Relaxed structures: ZnS

In ZnS, a fraction x of the S atoms was replaced by O. Every composition used one cell of 8 atoms with 4 of these sites, and the atoms and the lattice relaxed.

Zn4S3O (P-43m), relaxed in r2SCAN (our DFT code):
{"group": "P-43m", "cell": {"a": 5.178}, "sites": [["O", "1b", 0.5, 0.5, 0.5], ["S", "3d", 0, 0, 0.5], ["Zn", "4e", 0.2724, 0.2724, 0.7276]]}

Zn2SO (P-4m2), relaxed in r2SCAN (our DFT code):
{"group": "P-4m2", "cell": {"a": 3.556, "c": 4.833}, "sites": [["O", "1b", 0.5, 0.5, 0], ["S", "1d", 0, 0, 0.5], ["Zn", "2g", 0, 0.5, 0.2032]]}

Zn2SO (P-4m2), relaxed in WC (GPAW):
{"group": "P-4m2", "cell": {"a": 3.54, "c": 4.827}, "sites": [["O", "1b", 0.5, 0.5, 0], ["S", "1d", 0, 0, 0.5], ["Zn", "2g", 0, 0.5, 0.2042]]}

Zn4SO3 (P-43m), relaxed in r2SCAN (our DFT code):
{"group": "P-43m", "cell": {"a": 4.756}, "sites": [["O", "3d", 0, 0, 0.5], ["S", "1b", 0.5, 0.5, 0.5], ["Zn", "4e", 0.2284, 0.2284, 0.7716]]}

Zn4SO3 (P-43m), relaxed in PBEsol (our DFT code):
{"group": "P-43m", "cell": {"a": 4.746}, "sites": [["O", "3d", 0, 0, 0.5], ["S", "1b", 0.5, 0.5, 0.5], ["Zn", "4e", 0.2287, 0.2287, 0.7713]]}

ZnO (F-43m), relaxed in r2SCAN (our DFT code):
{"group": "F-43m", "cell": {"a": 4.553}, "sites": [["O", "4d", 0.25, 0.25, 0.75], ["Zn", "4a", 0, 0, 0]]}

ZnO (F-43m), relaxed in WC (GPAW):
{"group": "F-43m", "cell": {"a": 4.548}, "sites": [["O", "4d", 0.25, 0.25, 0.75], ["Zn", "4a", 0, 0, 0]]}
